Crystal record: BaPtAuBi2 (P21/m)

The starting structure is a calculated one from the Open Quantum Materials Database.

Method
r2SCAN: meta-GGA DFT (our DFT code), gave the structure
PBEsol: plane-wave DFT (our DFT code), relaxed for itself
PET-OMAD-S: machine-learned potential, relaxed for itself

Computing times, on virtual CPUs of a shared Intel Xeon server
Method | k-points | One run
r2SCAN (our DFT code) | 7×7×3 | 4.1 min on 1 CPU
r2SCAN (VASP) | 7×7×3 | not given
PBEsol (our DFT code) | 7×7×3 | 2.3 min on 1 CPU
r2SCAN+SOC (our DFT code) | 7×7×3 | 2.2 min on 4 CPUs
OFR2 (VASP) | 7×7×3 | not given
MVS (VASP) | 7×7×3 | not given
HSE06 (our DFT code) | 7×7×3 | 1.7 min on 8 CPUs
PET-OMAD-S | n/a | under 1 s on 1 CPU
One run is the wall time to compute the 10-atom cell from scratch, at fixed geometry with those k-points, plus any analysis of its bands, orbitals and charges, which differs between methods.

The density of states is a broadened average over interpolated bands, and can be 20% or more from the value at the Fermi level itself.

Properties
Formation energy (eV/atom): r2SCAN gives −0.665, PBEsol gives −0.606, PET-OMAD-S gives −0.576
Volume per atom (Å³): r2SCAN gives 27.56, PBEsol gives 26.72, PET-OMAD-S gives 26.63
Bulk modulus (GPa): PBEsol gives 73, PET-OMAD-S gives 69
Density of states at E_F (states/eV per atom): r2SCAN gives 0.36, PBEsol gives 0.37
Shear modulus (GPa): PBEsol gives 22, PET-OMAD-S gives 20
Debye temperature from elasticity (K): PBEsol gives 154, PET-OMAD-S gives 146
Highest phonon at Γ (cm⁻¹): PBEsol gives 138, PET-OMAD-S gives 135

It has no band gap in r2SCAN. It has none in HSE06 either.

Stability
At 0 K, PBEsol finds no imaginary vibration at the zone centre.

Structure
{"space_group": "P21/m (No. 11)", "abc_angstrom": [5.032, 4.962, 11.04], "angles": [90, 91.47, 90], "sites": [["Ba", "2e", 0.2363, 0.75, 0.2451], ["Pt", "2e", 0.746, 0.25, 0.3831], ["Au", "2e", 0.1968, 0.25, 0], ["Bi", "2e", 0.7064, 0.25, 0.1355], ["Bi", "2e", 0.2514, 0.25, 0.4989]]}